Relaxed structures: CuSnSb

In CuSnSb, one Cu atom in 8 was replaced by Ni, Zn or Cd. All runs used one cell of 24 atoms, in which the atoms and the lattice relaxed.

CuSnSb (F-43m), relaxed in r2SCAN+rVV10:
{"group": "F-43m", "cell": {"a": 6.483}, "sites": [["Cu", "4a", 0, 0, 0], ["Sb", "4c", 0.25, 0.25, 0.25], ["Sn", "4d", 0.25, 0.25, 0.75]]}

Ni substituting for Cu in CuSnSb (F-43m), 1 in 8, relaxed in r2SCAN:
{"group": "F-43m", "cell": {"a": 12.967}, "sites": [["Cu", "4b", 0, 0, 0.5], ["Cu", "24g", 0.0001, 0.25, 0.25], ["Ni", "4a", 0, 0, 0], ["Sb", "16e", 0.1233, 0.1233, 0.8767], ["Sb", "16e", 0.125, 0.125, 0.375], ["Sn", "16e", 0.1219, 0.1219, 0.1219], ["Sn", "16e", 0.1245, 0.1245, 0.6245]]}

Ni substituting for Cu in CuSnSb (F-43m), 1 in 8, relaxed in PBEsol:
{"group": "F-43m", "cell": {"a": 12.86}, "sites": [["Cu", "4b", 0, 0, 0.5], ["Cu", "24g", 0.0001, 0.25, 0.25], ["Ni", "4a", 0, 0, 0], ["Sb", "16e", 0.1232, 0.1232, 0.8768], ["Sb", "16e", 0.125, 0.125, 0.375], ["Sn", "16e", 0.1223, 0.1223, 0.1223], ["Sn", "16e", 0.1247, 0.1247, 0.6247]]}

Ni substituting for Cu in CuSnSb (F-43m), 1 in 8, relaxed in r2SCAN+rVV10:
{"group": "F-43m", "cell": {"a": 12.905}, "sites": [["Cu", "4b", 0, 0, 0.5], ["Cu", "24g", 0.0001, 0.25, 0.25], ["Ni", "4a", 0, 0, 0], ["Sb", "16e", 0.1233, 0.1233, 0.8767], ["Sb", "16e", 0.125, 0.125, 0.375], ["Sn", "16e", 0.1221, 0.1221, 0.1221], ["Sn", "16e", 0.1245, 0.1245, 0.6245]]}

Zn substituting for Cu in CuSnSb (F-43m), 1 in 8, relaxed in r2SCAN:
{"group": "F-43m", "cell": {"a": 13.099}, "sites": [["Cu", "4b", 0, 0, 0.5], ["Cu", "24g", 0.0011, 0.25, 0.75], ["Sb", "16e", 0.1254, 0.1254, 0.3746], ["Sb", "16e", 0.1272, 0.1272, 0.8728], ["Sn", "16e", 0.1252, 0.1252, 0.6252], ["Sn", "16e", 0.1292, 0.1292, 0.1292], ["Zn", "4a", 0, 0, 0]]}

Zn substituting for Cu in CuSnSb (F-43m), 1 in 8, relaxed in PBEsol:
{"group": "F-43m", "cell": {"a": 12.989}, "sites": [["Cu", "4b", 0, 0, 0.5], ["Cu", "24g", 0.0008, 0.25, 0.75], ["Sb", "16e", 0.1252, 0.1252, 0.3748], ["Sb", "16e", 0.1272, 0.1272, 0.8728], ["Sn", "16e", 0.125, 0.125, 0.625], ["Sn", "16e", 0.1287, 0.1287, 0.1287], ["Zn", "4a", 0, 0, 0]]}

Zn substituting for Cu in CuSnSb (F-43m), 1 in 8, relaxed in r2SCAN+rVV10:
{"group": "F-43m", "cell": {"a": 13.033}, "sites": [["Cu", "4b", 0, 0, 0.5], ["Cu", "24g", 0.0009, 0.25, 0.75], ["Sb", "16e", 0.1254, 0.1254, 0.3746], ["Sb", "16e", 0.1271, 0.1271, 0.8729], ["Sn", "16e", 0.1252, 0.1252, 0.6252], ["Sn", "16e", 0.129, 0.129, 0.129], ["Zn", "4a", 0, 0, 0]]}

Cd substituting for Cu in CuSnSb (F-43m), 1 in 8, relaxed in r2SCAN:
{"group": "F-43m", "cell": {"a": 13.192}, "sites": [["Cd", "4a", 0, 0, 0], ["Cu", "4b", 0, 0, 0.5], ["Cu", "24g", 0.0023, 0.25, 0.75], ["Sb", "16e", 0.1257, 0.1257, 0.3743], ["Sb", "16e", 0.1313, 0.1313, 0.8687], ["Sn", "16e", 0.1254, 0.1254, 0.6254], ["Sn", "16e", 0.1334, 0.1334, 0.1334]]}

Cd substituting for Cu in CuSnSb (F-43m), 1 in 8, relaxed in PBEsol:
{"group": "F-43m", "cell": {"a": 13.066}, "sites": [["Cd", "4a", 0, 0, 0], ["Cu", "4b", 0, 0, 0.5], ["Cu", "24g", 0.0018, 0.25, 0.75], ["Sb", "16e", 0.1251, 0.1251, 0.3749], ["Sb", "16e", 0.1309, 0.1309, 0.8691], ["Sn", "16e", 0.1247, 0.1247, 0.6247], ["Sn", "16e", 0.1323, 0.1323, 0.1323]]}

Cd substituting for Cu in CuSnSb (F-43m), 1 in 8, relaxed in r2SCAN+rVV10:
{"group": "F-43m", "cell": {"a": 13.123}, "sites": [["Cd", "4a", 0, 0, 0], ["Cu", "4b", 0, 0, 0.5], ["Cu", "24g", 0.002, 0.25, 0.75], ["Sb", "16e", 0.1256, 0.1256, 0.3744], ["Sb", "16e", 0.1313, 0.1313, 0.8687], ["Sn", "16e", 0.1252, 0.1252, 0.6252], ["Sn", "16e", 0.1331, 0.1331, 0.1331]]}
